Relaxed structures: Cd3ZnS2Te2

In Cd3ZnS2Te2, every Cd atom was replaced by Mg, Hg or Pb. Each began in the structure of Cd3ZnS2Te2, and the atoms and the lattice relaxed within its symmetry.

Cd3ZnS2Te2 (Pmm2), relaxed in OFR2 (VASP):
{"group": "Pmm2", "cell": {"a": 4.264, "b": 4.317, "c": 12.039}, "sites": [["Cd", "1a", 0, 0, 0.0117], ["Cd", "1a", 0, 0, 0.4899], ["Cd", "1d", 0.5, 0.5, 0.7819], ["S", "1b", 0, 0.5, 0.1249], ["S", "1c", 0.5, 0, 0.8957], ["Te", "1b", 0, 0.5, 0.6343], ["Te", "1c", 0.5, 0, 0.342], ["Zn", "1d", 0.5, 0.5, 0.2196]]}

Cd3ZnS2Te2 (Pmm2), relaxed in optB88-vdW (SIESTA):
{"group": "Pmm2", "cell": {"a": 4.343, "b": 4.393, "c": 12.267}, "sites": [["Cd", "1a", 0, 0, 0.0105], ["Cd", "1a", 0, 0, 0.4912], ["Cd", "1d", 0.5, 0.5, 0.7825], ["S", "1b", 0, 0.5, 0.1229], ["S", "1c", 0.5, 0, 0.8957], ["Te", "1b", 0, 0.5, 0.6355], ["Te", "1c", 0.5, 0, 0.3433], ["Zn", "1d", 0.5, 0.5, 0.2184]]}

Mg3ZnS2Te2 (Pmm2), relaxed in r2SCAN (our DFT code):
{"group": "Pmm2", "cell": {"a": 4.229, "b": 4.28, "c": 11.805}, "sites": [["Mg", "1a", 0, 0, 0.0076], ["Mg", "1a", 0, 0, 0.4943], ["Mg", "1d", 0.5, 0.5, 0.7896], ["S", "1b", 0, 0.5, 0.1125], ["S", "1c", 0.5, 0, 0.8974], ["Te", "1b", 0, 0.5, 0.6399], ["Te", "1c", 0.5, 0, 0.3441], ["Zn", "1d", 0.5, 0.5, 0.2146]]}

Mg3ZnS2Te2 (Pmm2), relaxed in PBEsol (our DFT code):
{"group": "Pmm2", "cell": {"a": 4.201, "b": 4.268, "c": 11.761}, "sites": [["Mg", "1a", 0, 0, 0.0085], ["Mg", "1a", 0, 0, 0.4938], ["Mg", "1d", 0.5, 0.5, 0.7901], ["S", "1b", 0, 0.5, 0.1135], ["S", "1c", 0.5, 0, 0.8977], ["Te", "1b", 0, 0.5, 0.6396], ["Te", "1c", 0.5, 0, 0.3426], ["Zn", "1d", 0.5, 0.5, 0.2143]]}

Mg3ZnS2Te2 (Pmm2), relaxed in OFR2 (VASP):
{"group": "Pmm2", "cell": {"a": 4.194, "b": 4.249, "c": 11.706}, "sites": [["Mg", "1a", 0, 0, 0.0075], ["Mg", "1a", 0, 0, 0.4943], ["Mg", "1d", 0.5, 0.5, 0.79], ["S", "1b", 0, 0.5, 0.1123], ["S", "1c", 0.5, 0, 0.8975], ["Te", "1b", 0, 0.5, 0.6401], ["Te", "1c", 0.5, 0, 0.3439], ["Zn", "1d", 0.5, 0.5, 0.2144]]}

Hg3ZnS2Te2 (Pmm2), relaxed in PBEsol (our DFT code):
{"group": "Pmm2", "cell": {"a": 4.271, "b": 4.328, "c": 12.111}, "sites": [["Hg", "1a", 0, 0, 0.0126], ["Hg", "1a", 0, 0, 0.4892], ["Hg", "1d", 0.5, 0.5, 0.7808], ["S", "1b", 0, 0.5, 0.1271], ["S", "1c", 0.5, 0, 0.8955], ["Te", "1b", 0, 0.5, 0.6331], ["Te", "1c", 0.5, 0, 0.3419], ["Zn", "1d", 0.5, 0.5, 0.2199]]}

Hg3ZnS2Te2 (Pmm2), relaxed in OFR2 (VASP):
{"group": "Pmm2", "cell": {"a": 4.278, "b": 4.343, "c": 12.154}, "sites": [["Hg", "1a", 0, 0, 0.0132], ["Hg", "1a", 0, 0, 0.4887], ["Hg", "1d", 0.5, 0.5, 0.7799], ["S", "1b", 0, 0.5, 0.1285], ["S", "1c", 0.5, 0, 0.8953], ["Te", "1b", 0, 0.5, 0.6323], ["Te", "1c", 0.5, 0, 0.3413], ["Zn", "1d", 0.5, 0.5, 0.2208]]}

Hg3ZnS2Te2 (Pmm2), relaxed in optB88-vdW (SIESTA):
{"group": "Pmm2", "cell": {"a": 4.363, "b": 4.437, "c": 12.301}, "sites": [["Hg", "1a", 0, 0, 0.0125], ["Hg", "1a", 0, 0, 0.49], ["Hg", "1d", 0.5, 0.5, 0.7826], ["S", "1b", 0, 0.5, 0.1254], ["S", "1c", 0.5, 0, 0.8957], ["Te", "1b", 0, 0.5, 0.634], ["Te", "1c", 0.5, 0, 0.3416], ["Zn", "1d", 0.5, 0.5, 0.2181]]}

Hg3ZnS2Te2 (Pmm2), held on the lattice of Cd3ZnS2Te2, relaxed in r2SCAN (our DFT code):
{"group": "Pmm2", "cell": {"a": 4.3, "b": 4.351, "c": 12.129}, "sites": [["Hg", "1a", 0, 0, 0.0128], ["Hg", "1a", 0, 0, 0.4887], ["Hg", "1d", 0.5, 0.5, 0.7808], ["S", "1b", 0, 0.5, 0.1276], ["S", "1c", 0.5, 0, 0.8961], ["Te", "1b", 0, 0.5, 0.6332], ["Te", "1c", 0.5, 0, 0.3412], ["Zn", "1d", 0.5, 0.5, 0.2196]]}

Hg3ZnS2Te2 (Pmm2), held on the lattice of Cd3ZnS2Te2, relaxed in PBEsol (our DFT code):
{"group": "Pmm2", "cell": {"a": 4.259, "b": 4.307, "c": 12.03}, "sites": [["Hg", "1a", 0, 0, 0.0127], ["Hg", "1a", 0, 0, 0.489], ["Hg", "1d", 0.5, 0.5, 0.781], ["S", "1b", 0, 0.5, 0.1273], ["S", "1c", 0.5, 0, 0.8957], ["Te", "1b", 0, 0.5, 0.6332], ["Te", "1c", 0.5, 0, 0.3416], ["Zn", "1d", 0.5, 0.5, 0.2195]]}

Hg3ZnS2Te2 (Pmm2), held on the lattice of Cd3ZnS2Te2, relaxed in OFR2 (VASP):
{"group": "Pmm2", "cell": {"a": 4.264, "b": 4.317, "c": 12.04}, "sites": [["Hg", "1a", 0, 0, 0.0133], ["Hg", "1a", 0, 0, 0.4884], ["Hg", "1d", 0.5, 0.5, 0.7801], ["S", "1b", 0, 0.5, 0.1287], ["S", "1c", 0.5, 0, 0.8957], ["Te", "1b", 0, 0.5, 0.6326], ["Te", "1c", 0.5, 0, 0.341], ["Zn", "1d", 0.5, 0.5, 0.2202]]}
